Relaxed structures: Ge3Si

Films of Ge3Si with (11-20) faces were cut to different thicknesses. Hydrogen caps every broken bond. Indices refer to the conventional cell of the ordered crystal (R3m). On the cubic axes of the simpler crystal in which Si and Ge aren't told apart, (11-20) is of the type {110}. The in-plane lattice was held at the bulk's, and all atoms relaxed.

The (11-20) surface of Ge3Si (R3m), 4.0 Å film, hydrogen-capped, relaxed in r2SCAN (VASP):
16
Lattice="6.869 0.0007 0 -2.2905 6.4761 0 0 0 17.5455" pbc="T T F"
H 1.841 5.962 6.541
H -0.422 2.75 6.575
H 2.743 2.965 6.558
H -1.839 6.112 6.59
Ge 3.45 2.425 7.812
Ge -1.136 3.259 7.839
Si -1.125 5.644 7.812
Ge 1.106 6.474 7.791
Ge 0.01 0.021 9.707
Si 0.02 2.406 9.734
Ge 2.305 5.663 9.734
Ge 2.251 3.236 9.755
H 2.986 2.724 11.004
H -0.694 2.874 10.955
H -1.568 5.988 10.971
H 1.598 6.203 10.988

The (11-20) surface of Ge3Si (R3m), 4.0 Å film, hydrogen-capped, relaxed in PBEsol (GPAW):
16
Lattice="6.8807 -0.0001 0 -2.2951 6.4891 0 0 0 17.5455" pbc="T T F"
H 2.73 2.979 6.535
H 1.857 5.961 6.523
H -0.409 2.748 6.553
H -1.853 6.132 6.576
Ge 3.454 2.43 7.807
Ge -1.139 3.266 7.834
Si -1.129 5.656 7.81
Ge 1.109 6.488 7.79
Ge 0.008 0.021 9.711
Si 0.019 2.412 9.735
Ge 2.306 5.675 9.738
Ge 2.257 3.243 9.756
H 3.005 2.717 11.023
H -0.706 2.887 10.97
H -1.557 5.993 10.993
H 1.583 6.223 11.01

The (11-20) surface of Ge3Si (R3m), 6.0 Å film, hydrogen-capped, relaxed in r2SCAN (VASP):
20
Lattice="6.869 0.0007 0 -2.2905 6.4761 0 0 0 19.5327" pbc="T T F"
H 2.75 2.965 6.541
H 1.83 5.942 6.543
H -0.407 2.767 6.58
H -1.854 6.118 6.616
Ge 3.452 2.423 7.8
Ge -1.131 3.259 7.847
Si -1.134 5.65 7.836
Ge 1.105 6.47 7.794
Ge 0.022 0.011 9.766
Si 0.013 2.417 9.766
Ge 2.266 3.227 9.766
Ge 2.288 5.669 9.766
Ge 3.452 2.423 11.733
Ge -1.131 3.259 11.686
Si -1.134 5.65 11.697
Ge 1.105 6.47 11.739
H -1.854 6.118 12.917
H -0.407 2.767 12.952
H 2.75 2.965 12.991
H 1.83 5.942 12.99

The (11-20) surface of Ge3Si (R3m), 6.0 Å film, hydrogen-capped, relaxed in PBEsol (GPAW):
20
Lattice="6.8807 -0.0001 0 -2.2951 6.4891 0 0 0 19.5327" pbc="T T F"
H 2.737 2.981 6.519
H 1.847 5.943 6.521
H -0.394 2.762 6.558
H -1.867 6.135 6.599
Ge 3.456 2.43 7.796
Ge -1.134 3.265 7.842
Si -1.136 5.661 7.832
Ge 1.108 6.485 7.79
Ge 0.022 0.011 9.766
Si 0.011 2.422 9.766
Ge 2.269 3.235 9.766
Ge 2.29 5.682 9.766
Ge 3.456 2.43 11.737
Ge -1.134 3.265 11.69
Si -1.136 5.661 11.7
Ge 1.108 6.485 11.743
H -1.867 6.135 12.934
H -0.394 2.762 12.975
H 2.737 2.981 13.013
H 1.847 5.943 13.011

The (11-20) surface of Ge3Si (R3m), 7.9 Å film, hydrogen-capped, relaxed in r2SCAN (VASP):
24
Lattice="6.869 0.0007 0 -2.2905 6.4761 0 0 0 21.5199" pbc="T T F"
H 2.751 2.973 6.538
H 1.828 5.94 6.534
H -0.397 2.763 6.599
H -1.864 6.117 6.626
Ge 3.451 2.423 7.794
Si -1.133 5.65 7.84
Ge 1.104 6.472 7.784
Ge -1.133 3.26 7.857
Ge 0.028 0.01 9.78
Si 0.006 2.421 9.786
Ge 2.265 3.226 9.766
Ge 2.289 5.67 9.761
Ge -1.117 3.248 11.74
Si -1.14 5.659 11.734
Ge 3.434 2.432 11.759
Ge 1.12 6.464 11.754
Ge 0.012 0.022 13.663
Si 0.012 2.412 13.679
Ge 2.249 3.234 13.736
Ge 2.306 5.661 13.726
H -0.719 2.879 14.894
H -1.542 6.001 14.921
H 2.973 2.702 14.986
H 1.606 6.211 14.982

The (11-20) surface of Ge3Si (R3m), 7.9 Å film, hydrogen-capped, relaxed in PBEsol (GPAW):
24
Lattice="6.8807 -0.0001 0 -2.2951 6.4891 0 0 0 21.5199" pbc="T T F"
H 2.738 2.99 6.515
H 1.846 5.939 6.511
H -0.382 2.758 6.576
H -1.879 6.134 6.609
Ge 3.455 2.429 7.789
Si -1.135 5.661 7.836
Ge 1.107 6.486 7.778
Ge -1.136 3.266 7.851
Ge 0.027 0.01 9.779
Si 0.004 2.426 9.785
Ge 2.269 3.233 9.766
Ge 2.29 5.683 9.76
Ge -1.121 3.255 11.741
Si -1.143 5.671 11.735
Ge 3.438 2.438 11.76
Ge 1.121 6.478 11.754
Ge 0.012 0.021 13.668
Si 0.012 2.417 13.684
Ge 2.255 3.241 13.742
Ge 2.308 5.673 13.731
H -0.731 2.889 14.911
H -1.53 6.003 14.944
H 2.994 2.694 15.009
H 1.591 6.235 15.005

The (11-20) surface of Ge3Si (R3m), 9.9 Å film, hydrogen-capped, relaxed in r2SCAN (VASP):
28
Lattice="6.869 0.0007 0 -2.2905 6.4761 0 0 0 23.5071" pbc="T T F"
H 2.759 2.974 6.532
H 1.82 5.936 6.532
H -0.391 2.769 6.609
H -1.871 6.117 6.641
Ge 3.453 2.423 7.791
Ge 1.102 6.472 7.785
Ge -1.132 3.261 7.866
Si -1.135 5.651 7.853
Ge 0.024 0.011 9.791
Si 0.008 2.421 9.793
Ge 2.265 3.226 9.761
Ge 2.287 5.668 9.76
Ge 3.437 2.431 11.754
Ge -1.112 3.247 11.754
Si -1.147 5.663 11.754
Ge 1.117 6.463 11.754
Ge 0.024 0.011 13.716
Si 0.008 2.421 13.715
Ge 2.265 3.226 13.746
Ge 2.287 5.668 13.748
Ge -1.132 3.261 15.641
Ge 3.453 2.423 15.716
Si -1.135 5.651 15.654
Ge 1.102 6.472 15.723
H -0.391 2.769 16.899
H -1.871 6.117 16.866
H 2.759 2.974 16.976
H 1.82 5.936 16.975

The (11-20) surface of Ge3Si (R3m), 9.9 Å film, hydrogen-capped, relaxed in PBEsol (GPAW):
28
Lattice="6.8807 -0.0001 0 -2.2951 6.4891 0 0 0 23.5071" pbc="T T F"
H 2.746 2.992 6.506
H 1.838 5.935 6.506
H -0.376 2.763 6.583
H -1.887 6.133 6.622
Ge 3.457 2.428 7.782
Si -1.137 5.662 7.845
Ge 1.105 6.486 7.775
Ge -1.135 3.266 7.857
Ge 0.024 0.011 9.789
Si 0.007 2.426 9.79
Ge 2.269 3.234 9.756
Ge 2.289 5.681 9.755
Ge 3.441 2.438 11.754
Ge -1.116 3.254 11.754
Si -1.149 5.674 11.754
Ge 1.119 6.478 11.754
Ge 0.024 0.011 13.719
Si 0.007 2.426 13.717
Ge 2.269 3.234 13.751
Ge 2.289 5.681 13.752
Ge -1.135 3.266 15.65
Ge 3.457 2.428 15.725
Si -1.137 5.662 15.662
Ge 1.105 6.486 15.732
H -0.376 2.763 16.924
H -1.887 6.133 16.885
H 2.746 2.992 17.002
H 1.838 5.935 17.001
